Nb2Ir5Mn (Amm2)

Nb2Ir5Mn was built from Ta2Ir5Co (Amm2) by replacing Co by Mn, then replacing Ta by Nb.

The geometry is from r2SCAN (VASP, 500 eV cutoff) under symmetry constraints. Single-point runs followed with BEEF-vdW (VASP). Values from PBEsol (VASP) and the machine-learned potential PET-OMat-S follow a separate relaxation.

Computing times, on virtual CPUs of a shared Intel Xeon server
Method | k-points | One run
r2SCAN (VASP) | 9×8×8 | not given
PBEsol (VASP) | 9×8×8 | not given
BEEF-vdW (VASP) | 9×8×8 | not given
PET-OMat-S | n/a | under 1 s on 1 CPU
PBEsol+DMFT (w2dynamics) | 8×8×8 | 16 min on 16 CPUs
One run is the wall time to compute the 8-atom cell from scratch, at fixed geometry with those k-points, plus any analysis of its bands, orbitals and charges, which differs between methods. DMFT's k-points and times are for primitive cells, which can have fewer atoms, and one run covers its bands and all the iterations of its loop.

r2SCAN tends to overstate a metal's moments. The formation energy's elemental references include antiferromagnetic fcc Mn. BEEF-vdW is a GGA with nonlocal correlation for dispersion forces, fitted with surface chemistry in mind. The density of states is a broadened average over interpolated bands, and can be 20% or more from the value at the Fermi level itself. The spins were started parallel, and another order may lie lower.

The crystal is orthorhombic (Amm2). Its primitive cell in fractional coordinates:
a, b, c = 4.458, 5.534, 5.534 Å; α, β, γ = 60.68°, 90°, 90°
Mn 0 0.4901 0.4901
Nb 0 0.9995 0.9995
Nb 0.5 0.6723 0.6723
Ir 0.5 0.1715 0.1715
Ir 0 0.0026 0.4933
Ir 0 0.4933 0.0026
Ir 0.5 0.1759 0.6658
Ir 0.5 0.6658 0.1759

At 0 K, PET-OMat-S finds no imaginary vibration in a supercell of 64 atoms.

Property | r2SCAN | PBEsol | PET-OMat-S | BEEF-vdW
Formation energy (eV/atom) | −0.615 | −0.537 | −0.520 | n/a
Spin moment per atom (μB) | 0.41 | 0.25 | n/a | 0.32
Volume per atom (Å³) | 14.88 | 14.40 | 14.97 | n/a
Bulk modulus (GPa) | n/a | n/a | 212 | n/a
Density of states at E_F (states/eV per atom) | 0.45 | 0.62 | n/a | 0.61

It has no band gap in r2SCAN. Dynamical mean-field theory (PBEsol+DMFT in w2dynamics; U = 6 eV and J = 0.76 eV on Mn d; U = 3 eV and J = 0.48 eV on Nb d) describes the paramagnet at 600 K. Such results depend on U and J. The paramagnet is a bad metal, in which d electrons of Mn scatter too strongly to form quasiparticles, so it has no mass enhancement. It has unscreened d moments of up to 2.7 μB.